Relaxed structures: CSi3

In CSi3, one Si atom in 18 (site 9 of 9) was replaced by Al, As or In. All runs used one cell of 24 atoms, in which the atoms and the lattice relaxed.

Al substituting for Si (site 9 of 9) in CSi3 (Pm), 1 in 18, relaxed in PBEsol:
24
Lattice="0 -6.6615 0 6.1528 -3.3308 0.0252 0.0359 3.3308 8.7052" pbc="T T T"
Si 1.801 -6.662 0.913
Si 1.796 -3.331 0.878
C 5.357 -8.388 0.985
C 5.357 -4.935 0.985
C 0.755 -5.018 1.384
C 0.755 -1.643 1.384
Al 4.304 -6.662 1.559
Si 4.36 -3.331 1.567
Si 1.048 -4.988 3.288
Si 1.048 -1.673 3.288
C 4.179 -3.331 3.478
C 4.137 -6.662 3.568
Si 3.32 -4.998 4.076
Si 3.32 -1.664 4.076
Si 5.873 -6.662 4.23
Si 5.903 -3.331 4.257
Si 6.134 -6.662 6.499
Si 3.304 -4.98 6.473
Si 3.304 -1.681 6.473
Si 6.069 -3.331 6.565
Si 2.029 -3.331 7.319
Si 2.025 0 7.264
Si 5.178 -5.044 7.8
Si 5.178 -1.618 7.8

As substituting for Si (site 9 of 9) in CSi3 (Pm), 1 in 18, relaxed in PBEsol:
24
Lattice="0 -6.9069 0 6.1427 -3.4535 0.0226 0.0331 3.4535 8.5644" pbc="T T T"
Si 1.686 -6.907 0.836
Si 1.803 -3.453 0.909
C 5.407 -8.838 0.959
C 5.407 -4.976 0.959
As 4.205 -6.907 1.439
C 0.751 -5.253 1.383
C 0.751 -1.654 1.383
Si 4.344 -3.453 1.583
Si 1.017 -5.203 3.288
Si 1.017 -1.703 3.288
C 4.127 -6.907 3.449
C 4.154 -3.453 3.468
Si 3.306 -5.179 4.007
Si 3.306 -1.728 4.007
Si 5.914 -6.907 4.098
Si 5.896 -3.453 4.229
Si 6.155 -6.907 6.379
Si 3.277 -5.227 6.396
Si 3.277 -1.68 6.396
Si 6.02 -3.453 6.53
Si 2.111 -3.453 7.12
Si 2.006 0 7.166
Si 5.212 -5.265 7.626
Si 5.212 -1.642 7.626

In substituting for Si (site 9 of 9) in CSi3 (Pm), 1 in 18, relaxed in PBEsol:
24
Lattice="0 -6.7385 0 6.2103 -3.3692 0.0143 0.0211 3.3692 8.7242" pbc="T T T"
C 5.465 -8.568 0.935
Si 1.727 -6.738 0.875
C 5.465 -4.909 0.935
Si 1.818 -3.369 0.876
C 0.763 -5.095 1.387
C 0.763 -1.644 1.387
In 4.228 -6.738 1.467
Si 4.427 -3.369 1.567
Si 1.035 -5.048 3.301
Si 1.035 -1.69 3.301
C 4.21 -3.369 3.49
C 4.128 -6.738 3.696
Si 3.329 -5.045 4.122
Si 3.329 -1.693 4.122
Si 5.912 -6.738 4.2
Si 5.948 -3.369 4.263
Si 0.023 -3.369 6.437
Si 3.325 -5.041 6.526
Si 3.325 -1.697 6.526
Si 6.116 -3.369 6.583
Si 2.052 -3.369 7.328
Si 2.03 0 7.277
Si 5.257 -5.143 7.776
Si 5.257 -1.595 7.776
